Relaxed structures: AgBr

In AgBr, a fraction x of the Br atoms was replaced by Cl. Every composition used one cell of 8 atoms with 4 of these sites, and the atoms and the lattice relaxed.

Ag2BrCl (P-4m2), relaxed in r2SCAN:
{"group": "P-4m2", "cell": {"a": 4.356, "c": 6.024}, "sites": [["Ag", "2g", 0, 0.5, 0.265], ["Br", "1a", 0, 0, 0], ["Cl", "1c", 0.5, 0.5, 0.5]]}
